Relaxed structures: Sr2P2O7

In Sr2P2O7, every Sr atom was replaced by Ca or Ba. Each began in the structure of Sr2P2O7, and the atoms and the lattice relaxed within its symmetry.

Sr2P2O7 (C2/m), relaxed in BEEF-vdW (VASP):
{"group": "C2/m", "cell": {"a": 7.258, "b": 9.726, "c": 4.841, "beta": 99.71}, "sites": [["O", "2c", 0, 0, 0.5], ["O", "4i", 0.1567, 0.5, 0.3039], ["O", "8j", 0.2218, 0.1314, 0.2488], ["P", "4i", 0.2072, 0, 0.4188], ["Sr", "4g", 0, 0.3071, 0]]}

Sr2P2O7 (C2/m), relaxed in r2SCAN+D3(BJ) (our DFT code):
{"group": "C2/m", "cell": {"a": 7.149, "b": 9.582, "c": 4.749, "beta": 99.61}, "sites": [["O", "2c", 0, 0, 0.5], ["O", "4i", 0.1544, 0.5, 0.299], ["O", "8j", 0.2247, 0.1324, 0.2482], ["P", "4i", 0.2094, 0, 0.4199], ["Sr", "4g", 0, 0.3056, 0]]}

Ca2P2O7 (C2/m), relaxed in BEEF-vdW (VASP):
{"group": "C2/m", "cell": {"a": 6.962, "b": 9.244, "c": 4.725, "beta": 100.98}, "sites": [["Ca", "4g", 0, 0.3091, 0], ["O", "2c", 0, 0, 0.5], ["O", "4i", 0.1422, 0.5, 0.301], ["O", "8j", 0.2242, 0.138, 0.2371], ["P", "4i", 0.2123, 0, 0.413]]}

Ca2P2O7 (C2/m), relaxed in r2SCAN+D3(BJ) (our DFT code):
{"group": "C2/m", "cell": {"a": 6.855, "b": 9.085, "c": 4.64, "beta": 100.78}, "sites": [["Ca", "4g", 0, 0.3077, 0], ["O", "2c", 0, 0, 0.5], ["O", "4i", 0.1396, 0.5, 0.2974], ["O", "8j", 0.2271, 0.1394, 0.2358], ["P", "4i", 0.2146, 0, 0.4135]]}

Ca2P2O7 (C2/m), relaxed in AM05 (SIESTA):
{"group": "C2/m", "cell": {"a": 6.897, "b": 9.158, "c": 4.632, "beta": 100.84}, "sites": [["Ca", "4g", 0, 0.3068, 0], ["O", "2c", 0, 0, 0.5], ["O", "4i", 0.1365, 0.5, 0.2932], ["O", "8j", 0.229, 0.1407, 0.2338], ["P", "4i", 0.2169, 0, 0.4128]]}

Ba2P2O7 (C2/m), unstable to distortion according to a learned potential, relaxed in BEEF-vdW (VASP):
{"group": "C2/m", "cell": {"a": 7.578, "b": 10.184, "c": 4.97, "beta": 98.45}, "sites": [["Ba", "4g", 0, 0.3036, 0], ["O", "2c", 0, 0, 0.5], ["O", "4i", 0.1736, 0.5, 0.2991], ["O", "8j", 0.221, 0.1258, 0.2657], ["P", "4i", 0.2023, 0, 0.4291]]}

Ba2P2O7 (C2/m), unstable to distortion according to a learned potential, relaxed in r2SCAN+D3(BJ) (our DFT code):
{"group": "C2/m", "cell": {"a": 7.475, "b": 10.018, "c": 4.886, "beta": 98.07}, "sites": [["Ba", "4g", 0, 0.3001, 0], ["O", "2c", 0, 0, 0.5], ["O", "4i", 0.1746, 0.5, 0.2864], ["O", "8j", 0.2272, 0.1269, 0.2723], ["P", "4i", 0.2057, 0, 0.4358]]}

Ba2P2O7 (C2/m), unstable to distortion according to a learned potential, relaxed in AM05 (SIESTA):
{"group": "C2/m", "cell": {"a": 7.564, "b": 9.872, "c": 4.867, "beta": 97.42}, "sites": [["Ba", "4g", 0, 0.2955, 0], ["O", "2c", 0, 0, 0.5], ["O", "4i", 0.1769, 0.5, 0.2737], ["O", "8j", 0.2325, 0.1308, 0.2757], ["P", "4i", 0.209, 0, 0.4409]]}

Ba2P2O7 (C2/m), held on the lattice of Sr2P2O7, relaxed in r2SCAN (our DFT code):
{"group": "C2/m", "cell": {"a": 7.167, "b": 9.622, "c": 4.771, "beta": 99.67}, "sites": [["Ba", "4g", 0, 0.2789, 0], ["O", "2c", 0, 0, 0.5], ["O", "4i", 0.1828, 0.5, 0.212], ["O", "8j", 0.2397, 0.3684, 0.6743], ["P", "4i", 0.2228, 0, 0.4801]]}

Ba2P2O7 (C2/m), held on the lattice of Sr2P2O7, relaxed in PBEsol (our DFT code):
{"group": "C2/m", "cell": {"a": 7.146, "b": 9.588, "c": 4.765, "beta": 99.78}, "sites": [["Ba", "4g", 0, 0.2811, 0], ["O", "2c", 0, 0, 0.5], ["O", "4i", 0.1769, 0.5, 0.2194], ["O", "8j", 0.242, 0.3672, 0.6841], ["P", "4i", 0.223, 0, 0.4732]]}

Ba2P2O7 (C2/m), held on the lattice of Sr2P2O7, relaxed in BEEF-vdW (VASP):
{"group": "C2/m", "cell": {"a": 7.258, "b": 9.727, "c": 4.841, "beta": 99.71}, "sites": [["Ba", "4g", 0, 0.2848, 0], ["O", "2c", 0, 0, 0.5], ["O", "4i", 0.1777, 0.5, 0.2343], ["O", "8j", 0.2495, 0.3691, 0.6906], ["P", "4i", 0.2184, 0, 0.4663]]}

Ba2P2O7 (C2/m), held on the lattice of Sr2P2O7, relaxed in r2SCAN+D3(BJ) (our DFT code):
{"group": "C2/m", "cell": {"a": 7.149, "b": 9.583, "c": 4.749, "beta": 99.62}, "sites": [["Ba", "4g", 0, 0.2769, 0], ["O", "2c", 0, 0, 0.5], ["O", "4i", 0.1845, 0.5, 0.2055], ["O", "8j", 0.2369, 0.368, 0.6699], ["P", "4i", 0.224, 0, 0.484]]}

Ba2P2O7 (C2/m), held on the lattice of Sr2P2O7, relaxed in AM05 (SIESTA):
{"group": "C2/m", "cell": {"a": 7.21, "b": 9.592, "c": 4.735, "beta": 99.45}, "sites": [["Ba", "4g", 0, 0.2772, 0], ["O", "2c", 0, 0, 0.5], ["O", "4i", 0.1831, 0.5, 0.2032], ["O", "8j", 0.237, 0.3658, 0.6743], ["P", "4i", 0.2252, 0, 0.4817]]}
